Relaxed structures: In4Sb3As

One point defect at a time was put into In4Sb3As: Sb-on-As antisite; As interstitial; O interstitial. The perfect cell has 32 atoms. Its lattice was held, and the atoms relaxed.

A neutral Sb-on-As antisite in In4Sb3As (P-43m), 32-atom cell, relaxed in PBE (VASP):
{"group": "I-43m", "cell": {"a": 13.052}, "sites": [["As", "6b", 0, 0, 0.5], ["In", "8c", 0.1271, 0.1271, 0.8729], ["In", "24g", 0.1198, 0.1198, 0.3793], ["Sb", "2a", 0, 0, 0], ["Sb", "24g", 0.0003, 0.2519, 0.2519]]}

A neutral As interstitial in In4Sb3As (P-43m), 32-atom cell, spin-polarized, relaxed in PBE (VASP):
{"group": "Fmm2", "cell": {"a": 18.459, "b": 18.459, "c": 13.052}, "sites": [["As", "4a", 0, 0, 0.7499], ["As", "8b", 0.25, 0.25, 0.2511], ["As", "8d", 0.0662, 0, 0.2986], ["In", "8c", 0, 0.1219, 0.8669], ["In", "8c", 0, 0.1331, 0.3805], ["In", "8d", 0.1154, 0, 0.6254], ["In", "8d", 0.1299, 0, 0.1152], ["In", "16e", 0.1324, 0.2488, 0.1284], ["In", "16e", 0.2494, 0.1273, 0.8653], ["Sb", "8c", 0, 0.249, 0.7422], ["Sb", "8d", 0.2437, 0, 0.7419], ["Sb", "16e", 0.1254, 0.1268, 0.9946], ["Sb", "16e", 0.1282, 0.1265, 0.5008]]}

A neutral O interstitial in In4Sb3As (P-43m), 32-atom cell, relaxed in PBE (VASP):
33
Lattice="-6.5261 -6.5261 6.5261 6.5261 6.5261 6.5261 -6.5261 6.5261 -6.5261" pbc="T T T"
In -3.514 6.77 -3.514
In -6.587 3.324 -3.183
Sb -4.912 1.629 -1.607
In -3.226 3.267 0.014
In -0.031 6.501 -0.026
Sb 1.504 11.419 1.546
Sb -8.144 1.748 1.567
Sb -4.906 4.903 1.635
Sb 1.618 4.895 1.636
Sb -1.632 8.176 1.638
Sb -4.915 -1.622 1.656
Sb -1.62 1.62 1.663
In -3.23 -0.032 3.323
In -6.576 3.338 3.344
In -0.049 3.32 3.347
In -3.157 6.425 3.299
In 3.28 6.493 3.304
O -8.709 -1.251 3.612
As -1.64 -1.591 4.865
Sb -4.884 1.661 4.919
As -1.618 4.884 4.901
As 4.839 4.904 4.851
As -7.898 -1.92 5.041
Sb 1.592 1.677 4.971
Sb -4.778 8.044 4.963
In -3.194 -3.133 6.437
In 6.382 6.459 6.416
In -0.098 -0.058 6.494
In -3.198 3.356 6.502
In 3.325 3.363 6.5
In -0.087 6.469 6.492
Sb -1.635 1.651 8.184
In 0.136 3.132 9.861
